Relaxed structures: Ga2AlB2As5

In Ga2AlB2As5, every As atom was replaced by N, P or Sb. Each began in the structure of Ga2AlB2As5, and the atoms and the lattice relaxed within its symmetry.

Ga2AlB2As5 (R3m), relaxed in r2SCAN (VASP):
{"group": "R3m", "cell": {"a": 3.769, "c": 93.239}, "sites": [["Al", "3a", 0, 0, 0.3002], ["Al", "3a", 0, 0, 0.5972], ["As", "3a", 0, 0, 0.071], ["As", "3a", 0, 0, 0.1792], ["As", "3a", 0, 0, 0.274], ["As", "3a", 0, 0, 0.3753], ["As", "3a", 0, 0, 0.4766], ["As", "3a", 0, 0, 0.5708], ["As", "3a", 0, 0, 0.6795], ["As", "3a", 0, 0, 0.7739], ["As", "3a", 0, 0, 0.8751], ["As", "3a", 0, 0, 0.9769], ["B", "3a", 0, 0, 0.2015], ["B", "3a", 0, 0, 0.3975], ["B", "3a", 0, 0, 0.7017], ["B", "3a", 0, 0, 0.8972], ["Ga", "3a", 0, 0, 0.0029], ["Ga", "3a", 0, 0, 0.0972], ["Ga", "3a", 0, 0, 0.5026], ["Ga", "3a", 0, 0, 0.7999]]}

Ga2AlB2As5 (R3m), relaxed in PBEsol (VASP):
{"group": "R3m", "cell": {"a": 3.756, "c": 93.272}, "sites": [["Al", "3a", 0, 0, 0.403], ["Al", "3a", 0, 0, 0.6998], ["As", "3a", 0, 0, 0.0229], ["As", "3a", 0, 0, 0.125], ["As", "3a", 0, 0, 0.2262], ["As", "3a", 0, 0, 0.3203], ["As", "3a", 0, 0, 0.4295], ["As", "3a", 0, 0, 0.5234], ["As", "3a", 0, 0, 0.6246], ["As", "3a", 0, 0, 0.726], ["As", "3a", 0, 0, 0.8207], ["As", "3a", 0, 0, 0.9291], ["B", "3a", 0, 0, 0.1029], ["B", "3a", 0, 0, 0.2981], ["B", "3a", 0, 0, 0.6025], ["B", "3a", 0, 0, 0.7985], ["Ga", "3a", 0, 0, 0.2002], ["Ga", "3a", 0, 0, 0.4974], ["Ga", "3a", 0, 0, 0.9029], ["Ga", "3a", 0, 0, 0.997]]}

Ga2AlB2N5 (R3m), unstable to distortion according to a learned potential, relaxed in PBEsol (VASP):
{"group": "R3m", "cell": {"a": 2.932, "c": 72.238}, "sites": [["Al", "3a", 0, 0, 0.4028], ["Al", "3a", 0, 0, 0.7005], ["B", "3a", 0, 0, 0.1026], ["B", "3a", 0, 0, 0.2993], ["B", "3a", 0, 0, 0.6042], ["B", "3a", 0, 0, 0.7976], ["Ga", "3a", 0, 0, 0.1999], ["Ga", "3a", 0, 0, 0.4959], ["Ga", "3a", 0, 0, 0.9039], ["Ga", "3a", 0, 0, 0.9976], ["N", "3a", 0, 0, 0.024], ["N", "3a", 0, 0, 0.1237], ["N", "3a", 0, 0, 0.2262], ["N", "3a", 0, 0, 0.3201], ["N", "3a", 0, 0, 0.4289], ["N", "3a", 0, 0, 0.5222], ["N", "3a", 0, 0, 0.6253], ["N", "3a", 0, 0, 0.7262], ["N", "3a", 0, 0, 0.8184], ["N", "3a", 0, 0, 0.9307]]}

Ga2AlB2P5 (R3m), relaxed in r2SCAN (VASP):
{"group": "R3m", "cell": {"a": 3.604, "c": 89.481}, "sites": [["Al", "3a", 0, 0, 0.3001], ["Al", "3a", 0, 0, 0.5968], ["B", "3a", 0, 0, 0.2015], ["B", "3a", 0, 0, 0.3973], ["B", "3a", 0, 0, 0.7019], ["B", "3a", 0, 0, 0.8969], ["Ga", "3a", 0, 0, 0.0031], ["Ga", "3a", 0, 0, 0.097], ["Ga", "3a", 0, 0, 0.5027], ["Ga", "3a", 0, 0, 0.7999], ["P", "3a", 0, 0, 0.0708], ["P", "3a", 0, 0, 0.1796], ["P", "3a", 0, 0, 0.2739], ["P", "3a", 0, 0, 0.3755], ["P", "3a", 0, 0, 0.4767], ["P", "3a", 0, 0, 0.5703], ["P", "3a", 0, 0, 0.68], ["P", "3a", 0, 0, 0.7738], ["P", "3a", 0, 0, 0.875], ["P", "3a", 0, 0, 0.9771]]}

Ga2AlB2P5 (R3m), relaxed in PBEsol (VASP):
{"group": "R3m", "cell": {"a": 3.587, "c": 89.446}, "sites": [["Al", "3a", 0, 0, 0.3001], ["Al", "3a", 0, 0, 0.5966], ["B", "3a", 0, 0, 0.2015], ["B", "3a", 0, 0, 0.3974], ["B", "3a", 0, 0, 0.7021], ["B", "3a", 0, 0, 0.8968], ["Ga", "3a", 0, 0, 0.0033], ["Ga", "3a", 0, 0, 0.0968], ["Ga", "3a", 0, 0, 0.5027], ["Ga", "3a", 0, 0, 0.7998], ["P", "3a", 0, 0, 0.0707], ["P", "3a", 0, 0, 0.1796], ["P", "3a", 0, 0, 0.2739], ["P", "3a", 0, 0, 0.3755], ["P", "3a", 0, 0, 0.4767], ["P", "3a", 0, 0, 0.5701], ["P", "3a", 0, 0, 0.6802], ["P", "3a", 0, 0, 0.7738], ["P", "3a", 0, 0, 0.8749], ["P", "3a", 0, 0, 0.9774]]}

Ga2AlB2Sb5 (R3m), relaxed in PBEsol (VASP):
{"group": "R3m", "cell": {"a": 4.076, "c": 101.219}, "sites": [["Al", "3a", 0, 0, 0.3001], ["Al", "3a", 0, 0, 0.5968], ["B", "3a", 0, 0, 0.2015], ["B", "3a", 0, 0, 0.3979], ["B", "3a", 0, 0, 0.7023], ["B", "3a", 0, 0, 0.8972], ["Ga", "3a", 0, 0, 0.0031], ["Ga", "3a", 0, 0, 0.0971], ["Ga", "3a", 0, 0, 0.5023], ["Ga", "3a", 0, 0, 0.7997], ["Sb", "3a", 0, 0, 0.0711], ["Sb", "3a", 0, 0, 0.179], ["Sb", "3a", 0, 0, 0.274], ["Sb", "3a", 0, 0, 0.3755], ["Sb", "3a", 0, 0, 0.4765], ["Sb", "3a", 0, 0, 0.5704], ["Sb", "3a", 0, 0, 0.6797], ["Sb", "3a", 0, 0, 0.7738], ["Sb", "3a", 0, 0, 0.8747], ["Sb", "3a", 0, 0, 0.9773]]}

Ga2AlB2P5 (R3m), held on the lattice of Ga2AlB2As5, relaxed in r2SCAN (VASP):
{"group": "R3m", "cell": {"a": 3.768, "c": 93.238}, "sites": [["Al", "3a", 0, 0, 0.3004], ["Al", "3a", 0, 0, 0.5972], ["B", "3a", 0, 0, 0.2012], ["B", "3a", 0, 0, 0.3969], ["B", "3a", 0, 0, 0.7014], ["B", "3a", 0, 0, 0.8966], ["Ga", "3a", 0, 0, 0.0033], ["Ga", "3a", 0, 0, 0.0973], ["Ga", "3a", 0, 0, 0.5031], ["Ga", "3a", 0, 0, 0.8002], ["P", "3a", 0, 0, 0.0707], ["P", "3a", 0, 0, 0.1796], ["P", "3a", 0, 0, 0.2739], ["P", "3a", 0, 0, 0.3754], ["P", "3a", 0, 0, 0.4767], ["P", "3a", 0, 0, 0.5705], ["P", "3a", 0, 0, 0.6798], ["P", "3a", 0, 0, 0.7738], ["P", "3a", 0, 0, 0.8751], ["P", "3a", 0, 0, 0.9769]]}

Ga2AlB2P5 (R3m), held on the lattice of Ga2AlB2As5, relaxed in PBEsol (VASP):
{"group": "R3m", "cell": {"a": 3.756, "c": 93.272}, "sites": [["Al", "3a", 0, 0, 0.403], ["Al", "3a", 0, 0, 0.6996], ["B", "3a", 0, 0, 0.1035], ["B", "3a", 0, 0, 0.2983], ["B", "3a", 0, 0, 0.6031], ["B", "3a", 0, 0, 0.7988], ["Ga", "3a", 0, 0, 0.1998], ["Ga", "3a", 0, 0, 0.4969], ["Ga", "3a", 0, 0, 0.9028], ["Ga", "3a", 0, 0, 0.9965], ["P", "3a", 0, 0, 0.0228], ["P", "3a", 0, 0, 0.125], ["P", "3a", 0, 0, 0.2263], ["P", "3a", 0, 0, 0.32], ["P", "3a", 0, 0, 0.4298], ["P", "3a", 0, 0, 0.5233], ["P", "3a", 0, 0, 0.6246], ["P", "3a", 0, 0, 0.7261], ["P", "3a", 0, 0, 0.8204], ["P", "3a", 0, 0, 0.9294]]}
